Relaxed structures: SnGe

In SnGe at 4.5 GPa, every Sn atom was replaced by Si, Ta or Pb. Each began in the structure of SnGe, and the atoms and the lattice relaxed at 4.5 GPa within its symmetry.

SnGe (P63/mmc), at 4.5 GPa, relaxed in PBE (VASP):
{"group": "P6_3/mmc", "cell": {"a": 3.845, "c": 7.191}, "sites": [["Ge", "2c", "1/3", "2/3", 0.25], ["Sn", "2a", 0, 0, 0]]}

SiGe (P63/mmc), at 4.5 GPa, relaxed in PBE (VASP):
{"group": "P6_3/mmc", "cell": {"a": 3.696, "c": 5.849}, "sites": [["Ge", "2c", "1/3", "2/3", 0.25], ["Si", "2a", 0, 0, 0]]}

TaGe (P63/mmc), at 4.5 GPa, relaxed in PBE (VASP):
{"group": "P6_3/mmc", "cell": {"a": 3.052, "c": 8.233}, "sites": [["Ge", "2c", "1/3", "2/3", 0.25], ["Ta", "2a", 0, 0, 0]]}

PbGe (P63/mmc), at 4.5 GPa, relaxed in PBE (VASP):
{"group": "P6_3/mmc", "cell": {"a": 3.871, "c": 7.722}, "sites": [["Ge", "2c", "1/3", "2/3", 0.25], ["Pb", "2a", 0, 0, 0]]}
